Relaxed structures: LiAlS2

Films of LiAlS2 with (11-20) faces were cut to different thicknesses. Each has the bulk's composition, and bare surfaces. Indices refer to the conventional cell of the ordered crystal (P3m1). The in-plane lattice was held at the bulk's, and all atoms relaxed.

The (11-20) surface of LiAlS2 (P3m1), 5.6 Å film, relaxed in PBEsol (GPAW):
12
Lattice="6.4107 0 0 0 6.519 0 0 0 16.7542" pbc="T T F"
S 5.414 1.465 6.074
Li 0.099 5.922 6.31
S 2.352 5.183 6.437
Al 3.767 0.373 6.92
Li 6.282 1.825 8.377
S 2.556 1.858 8.377
Al 3.036 4.2 8.377
S 5.025 5.344 8.377
Al 3.767 0.373 9.835
S 2.352 5.183 10.317
Li 0.099 5.922 10.444
S 5.414 1.465 10.68

The (11-20) surface of LiAlS2 (P3m1), 7.5 Å film, relaxed in PBEsol (GPAW):
16
Lattice="6.4107 0 0 0 6.519 0 0 0 18.6313" pbc="T T F"
S 5.435 1.282 6.027
S 2.418 5.373 6.581
Li 6.398 5.725 6.63
Al 3.645 0.669 6.958
Li 6.189 2.215 8.116
Al 3.323 4.268 8.309
S 2.435 2.063 8.365
S 5.48 4.481 8.428
S 5.48 1.221 10.203
Al 3.323 1.009 10.323
S 2.435 5.322 10.266
Li 6.189 5.474 10.515
Al 3.645 3.929 11.673
Li 6.398 2.466 12.001
S 2.418 2.114 12.05
S 5.435 4.541 12.605

The (11-20) surface of LiAlS2 (P3m1), 9.4 Å film, relaxed in PBEsol (GPAW):
20
Lattice="6.4107 0 0 0 6.519 0 0 0 20.5084" pbc="T T F"
S 5.415 1.32 6.005
Li 6.386 5.735 6.453
S 2.397 5.385 6.615
Al 3.65 0.658 6.948
Li 6.184 2.184 8.139
S 5.516 4.471 8.225
Al 3.363 4.286 8.333
S 2.453 2.08 8.388
Al 3.366 1.007 10.254
S 5.517 1.182 10.254
S 2.458 5.332 10.254
Li 6.236 5.43 10.254
S 2.453 2.08 12.12
Al 3.363 4.286 12.175
S 5.516 4.471 12.284
Li 6.184 2.184 12.37
Al 3.65 0.658 13.56
S 2.397 5.385 13.894
Li 6.386 5.735 14.056
S 5.415 1.32 14.504

The (11-20) surface of LiAlS2 (P3m1), 11.3 Å film, relaxed in PBEsol (GPAW):
24
Lattice="6.4107 0 0 0 6.519 0 0 0 22.3855" pbc="T T F"
S 5.415 1.302 5.945
Li 6.393 5.745 6.505
S 2.413 5.446 6.694
Al 3.711 0.696 7.03
Li 6.247 2.207 8
S 5.526 4.441 8.27
S 2.437 2.118 8.406
Al 3.37 4.292 8.359
S 5.494 1.092 10.008
Al 3.357 1.038 10.275
S 2.426 5.367 10.29
Li 6.195 5.368 10.334
S 2.426 2.108 12.095
Li 6.195 2.109 12.051
Al 3.357 4.298 12.111
S 5.494 4.352 12.377
Al 3.37 1.033 14.026
S 2.437 5.378 13.98
S 5.526 1.181 14.115
Li 6.247 5.466 14.385
Al 3.711 3.956 15.355
S 2.413 2.187 15.692
Li 6.393 2.486 15.881
S 5.415 4.562 16.441
